Relaxed structures: WVS3Se

In WVS3Se, one V atom in 4 was replaced by Cr, Sb or Bi. All runs used one cell of 24 atoms, in which the atoms and the lattice relaxed.

Cr substituting for V in WVS3Se (P3m1), 1 in 4, spin-polarized, relaxed in PBE+D3(BJ):
{"group": "P3m1", "cell": {"a": 6.331, "c": 12.09}, "sites": [["Cr", "1a", 0, 0, 0.2602], ["S", "1a", 0, 0, 0.6156], ["S", "1a", 0, 0, 0.8754], ["S", "1c", "2/3", "1/3", 0.38], ["S", "3d", 0.0002, 0.5001, 0.8755], ["S", "3d", 0.1652, 0.3305, 0.3774], ["S", "3d", 0.5001, 0.0002, 0.6157], ["Se", "1c", "2/3", "1/3", 0.1225], ["Se", "3d", 0.1652, 0.3305, 0.125], ["V", "3d", 0.5012, 0.0023, 0.2612], ["W", "1c", "2/3", "1/3", 0.7456], ["W", "3d", 0.1666, 0.3333, 0.7454]]}

Sb substituting for V in WVS3Se (P3m1), 1 in 4, relaxed in PBE+D3(BJ):
{"group": "P3m1", "cell": {"a": 6.455, "c": 12.186}, "sites": [["S", "1a", 0, 0, 0.6183], ["S", "1a", 0, 0, 0.8728], ["S", "1c", "2/3", "1/3", 0.3722], ["S", "3d", 0.1836, 0.3672, 0.3862], ["S", "3d", 0.5001, 0.0001, 0.8727], ["S", "3d", 0.5003, 0.0006, 0.6186], ["Sb", "1a", 0, 0, 0.2725], ["Se", "1c", "2/3", "1/3", 0.1253], ["Se", "3d", 0.1804, 0.3609, 0.117], ["V", "3d", 0.0067, 0.5034, 0.2576], ["W", "1c", "2/3", "1/3", 0.7458], ["W", "3d", 0.1667, 0.3334, 0.7455]]}

Bi substituting for V in WVS3Se (P3m1), 1 in 4, spin-polarized, relaxed in PBE+D3(BJ):
{"group": "P3m1", "cell": {"a": 6.462, "c": 12.315}, "sites": [["Bi", "1a", 0, 0, 0.2733], ["S", "1a", 0, 0, 0.6193], ["S", "1a", 0, 0, 0.8711], ["S", "1c", "2/3", "1/3", 0.3712], ["S", "3d", 0.1918, 0.3836, 0.3898], ["S", "3d", 0.5002, 0.0003, 0.871], ["S", "3d", 0.5005, 0.0009, 0.6198], ["Se", "1c", "2/3", "1/3", 0.127], ["Se", "3d", 0.1862, 0.3724, 0.1131], ["V", "3d", 0.0063, 0.5031, 0.2586], ["W", "1c", "2/3", "1/3", 0.7456], ["W", "3d", 0.1667, 0.3334, 0.7452]]}
